Relaxed structures: CoNi2S4

One point defect at a time was put into CoNi2S4: S vacancy; Co interstitial; C interstitial. The perfect cell has 28 atoms. Its lattice was held, and the atoms relaxed.

CoNi2S4 (I41/amd), relaxed in PBEsol:
{"group": "I4_1/amd", "origin": 2, "cell": {"a": 6.534, "c": 9.24}, "sites": [["Co", "4a", 0, 0.25, 0.875], ["Ni", "8d", 0, 0, 0.5], ["S", "16h", 0, 0.0123, 0.2564]]}

A neutral S vacancy in CoNi2S4 (I41/amd), 28-atom cell, relaxed in PBEsol:
27
Lattice="-4.6202 -4.6202 0 -4.6202 4.6202 0 0 0 -9.2403" pbc="T T T"
Ni -3.468 -3.461 -8.067
Ni -1.159 -1.152 -8.067
S -1.109 1.109 -8.128
S -5.819 1.199 -8.063
S -3.522 3.522 -8.136
S -3.416 -1.204 -8.035
Co -2.314 2.314 -6.922
Ni -3.474 -1.146 -5.783
Ni -5.722 1.102 -5.825
S -7.96 1.197 -5.787
S -5.817 3.34 -5.787
S -5.72 -1.09 -5.693
S -3.531 1.1 -5.693
Co -4.599 4.599 -4.625
Ni -5.749 -1.23 -3.511
S -3.564 -1.057 -3.522
Ni -3.39 1.129 -3.511
S -1.157 1.157 -3.426
S -3.376 3.376 -3.404
Co -2.447 -2.173 -2.187
S -5.846 -1.163 -1.279
S -3.457 1.226 -1.279
Ni -1.182 1.182 -1.157
S -3.547 -3.512 -1.091
S -1.108 -1.073 -1.091
Ni -3.472 3.472 -1.134
Co -4.622 0.002 -0.018

A neutral Co interstitial in CoNi2S4 (I41/amd), 28-atom cell, relaxed in PBEsol:
29
Lattice="-4.6202 -4.6202 0 -4.6202 4.6202 0 0 0 -9.2403" pbc="T T T"
Co -4.658 0.038 -9.088
S -1.104 1.104 -8.166
S -3.592 3.592 -8.166
Ni -3.505 -3.429 -8.067
Ni -1.191 -1.115 -8.067
S -3.412 -1.208 -7.964
S -5.904 1.284 -7.964
Co -2.348 2.348 -7.076
S -5.73 -1.034 -5.886
S -3.586 1.11 -5.886
S -3.447 -3.372 -5.795
S -1.249 -1.173 -5.795
Ni -3.49 -1.131 -5.713
Ni -5.826 1.206 -5.713
Co -2.348 2.348 -4.766
Co -0.038 0.038 -4.572
S -3.56 -1.061 -3.455
S -5.756 1.136 -3.455
S -1.241 1.241 -3.38
S -3.455 3.455 -3.38
Ni -5.746 -1.05 -3.155
Ni -3.57 1.126 -3.155
Co -2.348 -2.272 -2.267
S -3.556 -3.481 -1.087
S -1.14 -1.064 -1.087
Ni -1.217 1.217 -1.13
Ni -3.479 3.479 -1.13
S -5.855 -1.16 -1.015
S -3.461 1.235 -1.015

A neutral C interstitial in CoNi2S4 (I41/amd), 28-atom cell, relaxed in PBEsol:
29
Lattice="-4.6202 -4.6202 0 -4.6202 4.6202 0 0 0 -9.2403" pbc="T T T"
S -1.125 1.076 -8.153
Ni -3.52 -3.434 -8.057
S -3.432 -1.181 -8.06
Ni -5.776 3.457 -8.123
S -5.878 1.239 -8.008
S -3.57 3.488 -7.927
Co -2.318 2.241 -6.879
Ni -3.491 -1.201 -5.807
Ni -5.809 1.113 -5.787
S -8.059 1.165 -5.821
S -5.863 3.374 -5.849
S -5.737 -1.138 -5.706
S -3.559 1.03 -5.727
Co -4.662 4.564 -4.615
S -3.55 -1.127 -3.586
S -5.729 1.067 -3.558
Ni -5.805 -1.214 -3.467
Ni -3.485 1.108 -3.504
S -1.242 1.157 -3.444
S -3.472 3.354 -3.345
Co -2.301 -2.288 -2.398
C -3.861 3.128 -1.533
S -5.568 -1.276 -1.289
S -3.486 1.311 -1.26
Ni -1.165 1.141 -1.203
S -5.611 3.477 -1.175
S -3.563 -3.289 -1.133
Ni -7.289 -0.453 -0.475
Co -4.663 0.057 -0.009
